Relaxed structures: Sc4InGaN2

Films of Sc4InGaN2 with (11-20) faces were cut to different thicknesses. Each has the bulk's composition, and bare surfaces. Indices refer to the conventional cell of the ordered crystal (P-6m2). The in-plane lattice was held at the bulk's, and all atoms relaxed.

Sc4InGaN2 (P-6m2), relaxed in r2SCAN:
{"group": "P-6m2", "cell": {"a": 3.247, "c": 14.399}, "sites": [["Ga", "1b", 0, 0, 0.5], ["In", "1e", "2/3", "1/3", 0], ["N", "2h", "1/3", "2/3", 0.2573], ["Sc", "2g", 0, 0, 0.1752], ["Sc", "2i", "2/3", "1/3", 0.3438]]}

The (11-20) surface of Sc4InGaN2 (P-6m2), 4.8 Å film, relaxed in r2SCAN:
24
Lattice="14.3991 0 0 0 5.6242 0 0 0 16.2131" pbc="T T F"
Sc 2.557 0.708 6.504
Sc 11.843 0.708 6.504
In 0 2.566 6.484
Sc 4.908 3.029 6.499
Sc 9.491 3.029 6.499
Ga 7.2 1.336 6.727
N 3.721 4.684 6.688
N 10.678 4.684 6.688
Sc 5.016 0.063 8.107
Sc 9.383 0.063 8.107
N 3.688 1.865 8.107
N 10.711 1.865 8.107
Sc 2.467 3.671 8.107
Sc 11.932 3.671 8.107
Ga 7.2 3.76 8.107
In 0 5.423 8.107
Ga 7.2 1.336 9.486
N 3.721 4.684 9.525
N 10.678 4.684 9.525
Sc 2.557 0.708 9.71
Sc 11.843 0.708 9.71
In 0 2.566 9.729
Sc 4.908 3.029 9.714
Sc 9.491 3.029 9.714

The (11-20) surface of Sc4InGaN2 (P-6m2), 4.8 Å film, relaxed in PBEsol:
24
Lattice="14.3693 0 0 0 5.5651 0 0 0 16.2131" pbc="T T F"
Sc 2.549 0.719 6.52
Sc 11.82 0.719 6.52
In 0 2.564 6.509
Sc 4.887 2.978 6.523
Sc 9.483 2.978 6.523
Ga 7.185 1.281 6.75
N 3.703 4.631 6.686
N 10.666 4.631 6.686
Sc 4.977 0.045 8.107
Sc 9.392 0.045 8.107
N 3.68 1.845 8.107
N 10.689 1.845 8.107
Sc 2.464 3.644 8.107
Sc 11.905 3.644 8.107
Ga 7.185 3.76 8.107
In 0 5.383 8.107
Ga 7.185 1.281 9.464
N 3.703 4.631 9.527
N 10.666 4.631 9.527
Sc 2.549 0.719 9.693
Sc 11.82 0.719 9.693
In 0 2.564 9.704
Sc 4.887 2.978 9.69
Sc 9.483 2.978 9.69

The (11-20) surface of Sc4InGaN2 (P-6m2), 6.4 Å film, relaxed in r2SCAN:
32
Lattice="14.3991 0 0 0 5.6242 0 0 0 17.8197" pbc="T T F"
Sc 2.533 0.711 6.524
Sc 11.866 0.711 6.524
In 0 2.582 6.517
Sc 4.894 3.007 6.527
Sc 9.505 3.007 6.527
N 3.719 4.682 6.771
N 10.68 4.682 6.771
Ga 7.2 1.409 7.05
N 3.67 1.855 7.934
N 10.729 1.855 7.934
Ga 7.2 3.889 8.028
In 0 5.46 8.027
Sc 4.988 0.031 8.146
Sc 9.411 0.031 8.146
Sc 2.455 3.666 8.103
Sc 11.945 3.666 8.103
Sc 2.455 0.854 9.717
Sc 11.945 0.854 9.717
Sc 4.988 2.844 9.674
Sc 9.411 2.844 9.674
Ga 7.2 1.077 9.792
In 0 2.648 9.792
N 3.67 4.667 9.885
N 10.729 4.667 9.885
Ga 7.2 4.221 10.77
N 3.719 1.869 11.049
N 10.68 1.869 11.049
Sc 4.894 0.195 11.293
Sc 9.505 0.195 11.293
Sc 2.533 3.523 11.296
Sc 11.866 3.523 11.296
In 0 5.394 11.302

The (11-20) surface of Sc4InGaN2 (P-6m2), 6.4 Å film, relaxed in PBEsol:
32
Lattice="14.3693 0 0 0 5.5651 0 0 0 17.8197" pbc="T T F"
Sc 2.532 0.708 6.541
Sc 11.837 0.708 6.541
Sc 4.872 2.965 6.542
Sc 9.497 2.965 6.542
In 0 2.583 6.563
N 3.715 4.628 6.747
N 10.655 4.628 6.747
Ga 7.185 1.387 7.129
N 3.664 1.83 7.959
N 10.706 1.83 7.959
Ga 7.185 3.867 8.005
In 0 5.41 8.037
Sc 2.47 3.645 8.126
Sc 11.9 3.645 8.126
Sc 4.95 0.006 8.173
Sc 9.419 0.006 8.173
Sc 4.95 2.788 9.647
Sc 9.419 2.788 9.647
Sc 2.47 0.863 9.693
Sc 11.9 0.863 9.693
Ga 7.185 1.084 9.814
In 0 2.628 9.782
N 3.664 4.613 9.861
N 10.706 4.613 9.861
Ga 7.185 4.17 10.69
N 3.715 1.845 11.073
N 10.655 1.845 11.073
Sc 4.872 0.182 11.278
Sc 9.497 0.182 11.278
Sc 2.532 3.491 11.278
Sc 11.837 3.491 11.278
In 0 5.365 11.257

The (11-20) surface of Sc4InGaN2 (P-6m2), 8.0 Å film, relaxed in r2SCAN:
40
Lattice="14.3991 0 0 0 5.6242 0 0 0 19.4262" pbc="T T F"
Sc 2.529 0.716 6.486
Sc 11.87 0.716 6.486
In 0 2.613 6.53
Sc 4.891 3.004 6.54
Sc 9.508 3.004 6.54
N 3.719 4.68 6.694
N 10.68 4.68 6.694
Ga 7.2 1.456 7.182
N 3.664 1.858 7.974
N 10.736 1.858 7.974
In 0 5.475 8.042
Sc 4.912 0.024 8.13
Sc 9.487 0.024 8.13
Sc 2.488 3.697 8.113
Sc 11.911 3.697 8.113
Ga 7.2 3.912 8.234
Sc 2.474 0.912 9.713
Ga 7.2 0.865 9.713
Sc 11.925 0.912 9.713
In 0 2.737 9.713
Sc 4.961 2.762 9.713
Sc 9.438 2.762 9.713
N 3.667 4.667 9.713
N 10.732 4.667 9.713
Ga 7.2 3.912 11.192
Sc 4.912 0.024 11.296
Sc 9.487 0.024 11.296
Sc 2.488 3.697 11.313
Sc 11.911 3.697 11.313
In 0 5.475 11.384
N 3.664 1.858 11.452
N 10.736 1.858 11.452
Ga 7.2 1.456 12.245
N 3.719 4.68 12.732
N 10.68 4.68 12.732
Sc 2.529 0.716 12.94
Sc 11.87 0.716 12.94
In 0 2.613 12.897
Sc 4.891 3.004 12.887
Sc 9.508 3.004 12.887

The (11-20) surface of Sc4InGaN2 (P-6m2), 8.0 Å film, relaxed in PBEsol:
40
Lattice="14.3693 0 0 0 5.5651 0 0 0 19.4262" pbc="T T F"
Sc 2.522 0.716 6.524
Sc 11.847 0.716 6.524
In 0 2.598 6.592
Sc 4.876 2.966 6.572
Sc 9.493 2.966 6.572
N 3.707 4.627 6.702
N 10.663 4.627 6.702
Ga 7.185 1.437 7.226
N 3.66 1.837 7.99
N 10.709 1.837 7.99
Sc 4.888 0.016 8.149
Sc 9.481 0.016 8.149
Sc 2.492 3.662 8.136
Sc 11.877 3.662 8.136
In 0 5.418 8.071
Ga 7.185 3.884 8.25
Ga 7.185 0.829 9.713
Sc 2.474 0.907 9.713
Sc 11.896 0.907 9.713
In 0 2.706 9.713
Sc 4.939 2.734 9.713
Sc 9.431 2.734 9.713
N 3.665 4.62 9.713
N 10.704 4.62 9.713
Ga 7.185 3.884 11.176
Sc 4.888 0.016 11.278
Sc 9.481 0.016 11.278
Sc 2.492 3.662 11.29
Sc 11.877 3.662 11.29
N 3.66 1.837 11.436
N 10.709 1.837 11.436
In 0 5.418 11.355
Ga 7.185 1.437 12.2
N 3.707 4.627 12.724
N 10.663 4.627 12.724
In 0 2.598 12.834
Sc 2.522 0.716 12.902
Sc 11.847 0.716 12.902
Sc 4.876 2.966 12.854
Sc 9.493 2.966 12.854
